Relaxed structures: Sn6GeSi5

In Sn6GeSi5, every Sn atom was replaced by C or Pb. Each began in the structure of Sn6GeSi5, and the atoms and the lattice relaxed within its symmetry.

Sn6GeSi5 (P3m1), relaxed in PBEsol (VASP):
{"group": "P3m1", "cell": {"a": 4.217, "c": 21.07}, "sites": [["Ge", "1a", 0, 0, 0.1832], ["Si", "1a", 0, 0, 0.5415], ["Si", "1a", 0, 0, 0.6541], ["Si", "1c", "2/3", "1/3", 0.0149], ["Si", "1c", "2/3", "1/3", 0.6845], ["Si", "1c", "2/3", "1/3", 0.7972], ["Sn", "1a", 0, 0, 0.3075], ["Sn", "1a", 0, 0, 0.8387], ["Sn", "1a", 0, 0, 0.9731], ["Sn", "1c", "2/3", "1/3", 0.1383], ["Sn", "1c", "2/3", "1/3", 0.3668], ["Sn", "1c", "2/3", "1/3", 0.5003]]}

Sn6GeSi5 (P3m1), relaxed in SOGGA (VASP):
{"group": "P3m1", "cell": {"a": 4.2, "c": 20.989}, "sites": [["Ge", "1a", 0, 0, 0.1831], ["Si", "1a", 0, 0, 0.5417], ["Si", "1a", 0, 0, 0.6545], ["Si", "1c", "2/3", "1/3", 0.0148], ["Si", "1c", "2/3", "1/3", 0.6842], ["Si", "1c", "2/3", "1/3", 0.797], ["Sn", "1a", 0, 0, 0.3073], ["Sn", "1a", 0, 0, 0.8385], ["Sn", "1a", 0, 0, 0.9729], ["Sn", "1c", "2/3", "1/3", 0.1381], ["Sn", "1c", "2/3", "1/3", 0.3671], ["Sn", "1c", "2/3", "1/3", 0.5006]]}

C6GeSi5 (P3m1), unstable to distortion according to a learned potential, relaxed in r2SCAN (VASP):
{"group": "P3m1", "cell": {"a": 3.034, "c": 16.515}, "sites": [["C", "1a", 0, 0, 0.3094], ["C", "1a", 0, 0, 0.8924], ["C", "1a", 0, 0, 0.9916], ["C", "1c", "2/3", "1/3", 0.145], ["C", "1c", "2/3", "1/3", 0.3428], ["C", "1c", "2/3", "1/3", 0.4374], ["Ge", "1a", 0, 0, 0.1895], ["Si", "1a", 0, 0, 0.4779], ["Si", "1a", 0, 0, 0.6179], ["Si", "1c", "2/3", "1/3", 0.032], ["Si", "1c", "2/3", "1/3", 0.7118], ["Si", "1c", "2/3", "1/3", 0.8521]]}

C6GeSi5 (P3m1), unstable to distortion according to a learned potential, relaxed in PBEsol (VASP):
{"group": "P3m1", "cell": {"a": 3.025, "c": 16.533}, "sites": [["C", "1a", 0, 0, 0.3097], ["C", "1a", 0, 0, 0.8936], ["C", "1a", 0, 0, 0.9912], ["C", "1c", "2/3", "1/3", 0.1452], ["C", "1c", "2/3", "1/3", 0.3421], ["C", "1c", "2/3", "1/3", 0.4362], ["Ge", "1a", 0, 0, 0.19], ["Si", "1a", 0, 0, 0.4775], ["Si", "1a", 0, 0, 0.6174], ["Si", "1c", "2/3", "1/3", 0.0322], ["Si", "1c", "2/3", "1/3", 0.7124], ["Si", "1c", "2/3", "1/3", 0.8525]]}

C6GeSi5 (P3m1), unstable to distortion according to a learned potential, relaxed in SOGGA (VASP):
{"group": "P3m1", "cell": {"a": 3.013, "c": 16.53}, "sites": [["C", "1a", 0, 0, 0.3096], ["C", "1a", 0, 0, 0.8941], ["C", "1a", 0, 0, 0.9912], ["C", "1c", "2/3", "1/3", 0.1452], ["C", "1c", "2/3", "1/3", 0.3417], ["C", "1c", "2/3", "1/3", 0.4357], ["Ge", "1a", 0, 0, 0.1901], ["Si", "1a", 0, 0, 0.4773], ["Si", "1a", 0, 0, 0.617], ["Si", "1c", "2/3", "1/3", 0.0325], ["Si", "1c", "2/3", "1/3", 0.7128], ["Si", "1c", "2/3", "1/3", 0.8528]]}

Pb6GeSi5 (P3m1), unstable to distortion according to a learned potential, relaxed in PBEsol (VASP):
{"group": "P3m1", "cell": {"a": 4.28, "c": 22.365}, "sites": [["Ge", "1a", 0, 0, 0.1786], ["Pb", "1a", 0, 0, 0.3001], ["Pb", "1a", 0, 0, 0.8356], ["Pb", "1a", 0, 0, 0.9692], ["Pb", "1c", "2/3", "1/3", 0.1315], ["Pb", "1c", "2/3", "1/3", 0.3741], ["Pb", "1c", "2/3", "1/3", 0.5095], ["Si", "1a", 0, 0, 0.5522], ["Si", "1a", 0, 0, 0.6579], ["Si", "1c", "2/3", "1/3", 0.0117], ["Si", "1c", "2/3", "1/3", 0.687], ["Si", "1c", "2/3", "1/3", 0.7927]]}

Pb6GeSi5 (P3m1), unstable to distortion according to a learned potential, relaxed in SOGGA (VASP):
{"group": "P3m1", "cell": {"a": 4.249, "c": 22.362}, "sites": [["Ge", "1a", 0, 0, 0.1782], ["Pb", "1a", 0, 0, 0.2991], ["Pb", "1a", 0, 0, 0.8356], ["Pb", "1a", 0, 0, 0.9685], ["Pb", "1c", "2/3", "1/3", 0.1305], ["Pb", "1c", "2/3", "1/3", 0.3751], ["Pb", "1c", "2/3", "1/3", 0.5103], ["Si", "1a", 0, 0, 0.5533], ["Si", "1a", 0, 0, 0.6586], ["Si", "1c", "2/3", "1/3", 0.0113], ["Si", "1c", "2/3", "1/3", 0.6871], ["Si", "1c", "2/3", "1/3", 0.7924]]}

Pb6GeSi5 (P3m1), held on the lattice of Sn6GeSi5, relaxed in r2SCAN (VASP):
{"group": "P3m1", "cell": {"a": 4.236, "c": 21.132}, "sites": [["Ge", "1a", 0, 0, 0.1799], ["Pb", "1a", 0, 0, 0.3034], ["Pb", "1a", 0, 0, 0.8349], ["Pb", "1a", 0, 0, 0.9709], ["Pb", "1c", "2/3", "1/3", 0.1347], ["Pb", "1c", "2/3", "1/3", 0.3721], ["Pb", "1c", "2/3", "1/3", 0.5079], ["Si", "1a", 0, 0, 0.548], ["Si", "1a", 0, 0, 0.6577], ["Si", "1c", "2/3", "1/3", 0.012], ["Si", "1c", "2/3", "1/3", 0.6844], ["Si", "1c", "2/3", "1/3", 0.7941]]}

Pb6GeSi5 (P3m1), held on the lattice of Sn6GeSi5, relaxed in PBEsol (VASP):
{"group": "P3m1", "cell": {"a": 4.215, "c": 21.086}, "sites": [["Ge", "1a", 0, 0, 0.1795], ["Pb", "1a", 0, 0, 0.303], ["Pb", "1a", 0, 0, 0.8335], ["Pb", "1a", 0, 0, 0.9694], ["Pb", "1c", "2/3", "1/3", 0.1335], ["Pb", "1c", "2/3", "1/3", 0.3743], ["Pb", "1c", "2/3", "1/3", 0.5104], ["Si", "1a", 0, 0, 0.5502], ["Si", "1a", 0, 0, 0.6601], ["Si", "1c", "2/3", "1/3", 0.0108], ["Si", "1c", "2/3", "1/3", 0.6827], ["Si", "1c", "2/3", "1/3", 0.7927]]}

Pb6GeSi5 (P3m1), held on the lattice of Sn6GeSi5, relaxed in SOGGA (VASP):
{"group": "P3m1", "cell": {"a": 4.198, "c": 21.007}, "sites": [["Ge", "1a", 0, 0, 0.1794], ["Pb", "1a", 0, 0, 0.3029], ["Pb", "1a", 0, 0, 0.8331], ["Pb", "1a", 0, 0, 0.969], ["Pb", "1c", "2/3", "1/3", 0.1332], ["Pb", "1c", "2/3", "1/3", 0.3749], ["Pb", "1c", "2/3", "1/3", 0.511], ["Si", "1a", 0, 0, 0.5507], ["Si", "1a", 0, 0, 0.6608], ["Si", "1c", "2/3", "1/3", 0.0105], ["Si", "1c", "2/3", "1/3", 0.6821], ["Si", "1c", "2/3", "1/3", 0.7923]]}
